Computed properties of SnNb3Ge4 (Pmm2)

SnNb3Ge4 was built from SnSi3Ge4 (Pmm2; itself made from SiGe by substitution) by replacing Si by Nb.

Structure relaxed by PBEsol in the program GPAW. Relaxed separately: the machine-learned potential MACE-MPA-0.

Computing times, on virtual CPUs of a shared server
Method | k-points | One run
PBEsol (GPAW) | 10×5×7 | 3 min on 2 CPUs
MACE-MPA-0 | n/a | under 1 s on 1 CPU
One run is the wall time to compute the 8-atom cell from scratch, at fixed geometry with those k-points, plus any analysis of its bands, orbitals and charges, which differs between methods.

An atom moved by 1.5 Å as the cell relaxed, so its bonds may not be those that it was built with. The cell's proportions changed by 79% as it relaxed. A machine-learned potential finds that this structure, once disturbed, distorts and gains at least 277 meV per atom. The density of states is a broadened average over interpolated bands, and can be 20% or more from the value at the Fermi level itself.

The crystal is orthorhombic (Pmm2). Its primitive cell in POSCAR format:
SnNb3Ge4
1.0
2.8052 0 0
0 -7.9574 0
0 0 -7.1194
Nb Ge Sn
3 4 1
Direct
0 0.1741 0.0468
0 0.8259 0.0468
0.5 0 0.6992
0.5 0.3183 0.7333
0 0.5 0.0008
0.5 0.6817 0.7333
0 0 0.3744
0.5 0.5 0.3654

Method | Formation energy (eV/atom) | Volume per atom (Å³) | Density of states at E_F (states/eV per atom)
PBEsol | 0.228 | 19.87 | 0.60
MACE-MPA-0 | 0.169 | 20.62 | n/a

It has no band gap in PBEsol, and the states at the Fermi level are mainly Nb d.

At 0 K, MACE-MPA-0 finds it unstable, with imaginary vibration at the zone centre (down to 83i cm⁻¹). In PBEsol it is unstable against its elements.